Relaxed structures: BaSrHf2O6

Hydrostatic pressure was applied to BaSrHf2O6. The atoms and the lattice relaxed at each pressure.

BaSrHf2O6 (Imm2), relaxed in vdW-DF-C09 (SIESTA):
{"group": "Imm2", "cell": {"a": 5.831, "b": 8.216, "c": 5.851}, "sites": [["Ba", "2b", 0, 0.5, 0.4998], ["Hf", "4d", 0, 0.2497, 0.0006], ["O", "2a", 0, 0, 0.0634], ["O", "2b", 0, 0.5, 0.9596], ["O", "8e", 0.2427, 0.2226, 0.7423], ["Sr", "2a", 0, 0, 0.5069]]}

BaSrHf2O6 (Imm2), at 5 GPa, relaxed in r2SCAN (our DFT code):
{"group": "Imm2", "cell": {"a": 5.797, "b": 8.159, "c": 5.816}, "sites": [["Ba", "2b", 0, 0.5, 0.4995], ["Hf", "4d", 0, 0.2496, 0.0007], ["O", "2a", 0, 0, 0.0689], ["O", "2b", 0, 0.5, 0.9551], ["O", "8e", 0.2424, 0.2199, 0.7418], ["Sr", "2a", 0, 0, 0.508]]}

BaSrHf2O6 (Imm2), at 5 GPa, relaxed in PBEsol (our DFT code):
{"group": "Imm2", "cell": {"a": 5.767, "b": 8.111, "c": 5.793}, "sites": [["Ba", "2b", 0, 0.5, 0.499], ["Hf", "4d", 0, 0.2495, 0.0008], ["O", "2a", 0, 0, 0.0758], ["O", "2b", 0, 0.5, 0.9489], ["O", "8e", 0.2419, 0.2162, 0.7412], ["Sr", "2a", 0, 0, 0.5097]]}

BaSrHf2O6 (Imm2), at 5 GPa, relaxed in vdW-DF-C09 (SIESTA):
{"group": "Imm2", "cell": {"a": 5.773, "b": 8.133, "c": 5.805}, "sites": [["Ba", "2b", 0, 0.5, 0.4998], ["Hf", "4d", 0, 0.2495, 0.0007], ["O", "2a", 0, 0, 0.0688], ["O", "2b", 0, 0.5, 0.9562], ["O", "8e", 0.2421, 0.2203, 0.7417], ["Sr", "2a", 0, 0, 0.5071]]}

BaSrHf2O6 (Imm2), at 10 GPa, relaxed in r2SCAN (our DFT code) (doubtful: two programs disagree under PBEsol):
{"group": "Imm2", "cell": {"a": 5.745, "b": 8.082, "c": 5.775}, "sites": [["Ba", "2b", 0, 0.5, 0.4995], ["Hf", "4d", 0, 0.2494, 0.0007], ["O", "2a", 0, 0, 0.0735], ["O", "2b", 0, 0.5, 0.9521], ["O", "8e", 0.2419, 0.2179, 0.7413], ["Sr", "2a", 0, 0, 0.5081]]}

BaSrHf2O6 (Imm2), at 10 GPa, relaxed in PBEsol (our DFT code) (doubtful: two programs disagree under PBEsol):
{"group": "Imm2", "cell": {"a": 5.713, "b": 8.033, "c": 5.753}, "sites": [["Ba", "2b", 0, 0.5, 0.4989], ["Hf", "4d", 0, 0.2493, 0.0009], ["O", "2a", 0, 0, 0.0803], ["O", "2b", 0, 0.5, 0.946], ["O", "8e", 0.2414, 0.2142, 0.7409], ["Sr", "2a", 0, 0, 0.5097]]}

BaSrHf2O6 (Imm2), at 10 GPa, relaxed in vdW-DF-C09 (SIESTA):
{"group": "Imm2", "cell": {"a": 5.721, "b": 8.057, "c": 5.765}, "sites": [["Ba", "2b", 0, 0.5, 0.4998], ["Hf", "4d", 0, 0.2494, 0.0008], ["O", "2a", 0, 0, 0.0733], ["O", "2b", 0, 0.5, 0.9532], ["O", "8e", 0.2417, 0.2183, 0.7412], ["Sr", "2a", 0, 0, 0.5072]]}

BaSrHf2O6 (Imm2), at 20 GPa, relaxed in r2SCAN (our DFT code) (doubtful: two programs disagree under PBEsol):
{"group": "Imm2", "cell": {"a": 5.652, "b": 7.95, "c": 5.708}, "sites": [["Ba", "2b", 0, 0.5, 0.4995], ["Hf", "4d", 0, 0.2492, 0.0008], ["O", "2a", 0, 0, 0.0807], ["O", "2b", 0, 0.5, 0.9472], ["O", "8e", 0.2412, 0.2147, 0.7407], ["Sr", "2a", 0, 0, 0.5081]]}

BaSrHf2O6 (Imm2), at 20 GPa, relaxed in PBEsol (our DFT code) (doubtful: two programs disagree under PBEsol):
{"group": "Imm2", "cell": {"a": 5.617, "b": 7.899, "c": 5.69}, "sites": [["Ba", "2b", 0, 0.5, 0.499], ["Hf", "4d", 0, 0.249, 0.001], ["O", "2a", 0, 0, 0.087], ["O", "2b", 0, 0.5, 0.9413], ["O", "8e", 0.2409, 0.2112, 0.7403], ["Sr", "2a", 0, 0, 0.5095]]}

BaSrHf2O6 (Imm2), at 20 GPa, relaxed in vdW-DF-C09 (SIESTA):
{"group": "Imm2", "cell": {"a": 5.627, "b": 7.924, "c": 5.702}, "sites": [["Ba", "2b", 0, 0.5, 0.4998], ["Hf", "4d", 0, 0.249, 0.0008], ["O", "2a", 0, 0, 0.0808], ["O", "2b", 0, 0.5, 0.9479], ["O", "8e", 0.241, 0.2149, 0.7407], ["Sr", "2a", 0, 0, 0.5072]]}
